Relaxed structures: TaMoS3Se

Biaxial strain was applied to TaMoS3Se in the (0001) plane. Positive strain is tensile. The atoms and the rest of the lattice relaxed, so that the only stress is the imposed one.

TaMoS3Se (P3m1), -0.5% biaxial strain in the (0001) plane, relaxed in r2SCAN+D3(BJ) (VASP):
{"group": "P3m1", "cell": {"a": 3.265, "c": 12.427}, "sites": [["Mo", "1c", "2/3", "1/3", 0.2574], ["S", "1a", 0, 0, 0.3784], ["S", "1c", "2/3", "1/3", 0.6212], ["S", "1c", "2/3", "1/3", 0.8738], ["Se", "1a", 0, 0, 0.122], ["Ta", "1a", 0, 0, 0.7473]]}

TaMoS3Se (P3m1), -0.5% biaxial strain in the (0001) plane, relaxed in rev-vdW-DF2 (Quantum ESPRESSO):
{"group": "P3m1", "cell": {"a": 3.261, "c": 12.431}, "sites": [["Mo", "1c", "2/3", "1/3", 0.2574], ["S", "1a", 0, 0, 0.3796], ["S", "1c", "2/3", "1/3", 0.6198], ["S", "1c", "2/3", "1/3", 0.8752], ["Se", "1a", 0, 0, 0.1206], ["Ta", "1a", 0, 0, 0.7473]]}

TaMoS3Se (P3m1), +0.5% biaxial strain in the (0001) plane, relaxed in r2SCAN+D3(BJ) (VASP):
{"group": "P3m1", "cell": {"a": 3.298, "c": 12.389}, "sites": [["Mo", "1c", "2/3", "1/3", 0.2574], ["S", "1a", 0, 0, 0.3779], ["S", "1c", "2/3", "1/3", 0.6217], ["S", "1c", "2/3", "1/3", 0.8733], ["Se", "1a", 0, 0, 0.1224], ["Ta", "1a", 0, 0, 0.7473]]}

TaMoS3Se (P3m1), +0.5% biaxial strain in the (0001) plane, relaxed in rev-vdW-DF2 (Quantum ESPRESSO):
{"group": "P3m1", "cell": {"a": 3.293, "c": 12.394}, "sites": [["Mo", "1c", "2/3", "1/3", 0.2575], ["S", "1a", 0, 0, 0.3791], ["S", "1c", "2/3", "1/3", 0.6204], ["S", "1c", "2/3", "1/3", 0.8747], ["Se", "1a", 0, 0, 0.1211], ["Ta", "1a", 0, 0, 0.7474]]}

TaMoS3Se (P3m1), +1% biaxial strain in the (0001) plane, relaxed in r2SCAN+D3(BJ) (VASP):
{"group": "P3m1", "cell": {"a": 3.314, "c": 12.371}, "sites": [["Mo", "1c", "2/3", "1/3", 0.2574], ["S", "1a", 0, 0, 0.3776], ["S", "1c", "2/3", "1/3", 0.6219], ["S", "1c", "2/3", "1/3", 0.8731], ["Se", "1a", 0, 0, 0.1226], ["Ta", "1a", 0, 0, 0.7473]]}

TaMoS3Se (P3m1), +1% biaxial strain in the (0001) plane, relaxed in rev-vdW-DF2 (Quantum ESPRESSO):
{"group": "P3m1", "cell": {"a": 3.31, "c": 12.375}, "sites": [["Mo", "1c", "2/3", "1/3", 0.2575], ["S", "1a", 0, 0, 0.3788], ["S", "1c", "2/3", "1/3", 0.6206], ["S", "1c", "2/3", "1/3", 0.8745], ["Se", "1a", 0, 0, 0.1213], ["Ta", "1a", 0, 0, 0.7474]]}

TaMoS3Se (P3m1), +1% biaxial strain in the (0001) plane, other dimensions held, relaxed in r2SCAN+D3(BJ) (VASP):
{"group": "P3m1", "cell": {"a": 3.314, "c": 12.41}, "sites": [["Mo", "1c", "2/3", "1/3", 0.2573], ["S", "1a", 0, 0, 0.3773], ["S", "1c", "2/3", "1/3", 0.6223], ["S", "1c", "2/3", "1/3", 0.8728], ["Se", "1a", 0, 0, 0.123], ["Ta", "1a", 0, 0, 0.7473]]}

TaMoS3Se (P3m1), +1% biaxial strain in the (0001) plane, other dimensions held, relaxed in rev-vdW-DF2 (Quantum ESPRESSO):
{"group": "P3m1", "cell": {"a": 3.31, "c": 12.418}, "sites": [["Mo", "1c", "2/3", "1/3", 0.2575], ["S", "1a", 0, 0, 0.3784], ["S", "1c", "2/3", "1/3", 0.621], ["S", "1c", "2/3", "1/3", 0.874], ["Se", "1a", 0, 0, 0.1217], ["Ta", "1a", 0, 0, 0.7473]]}
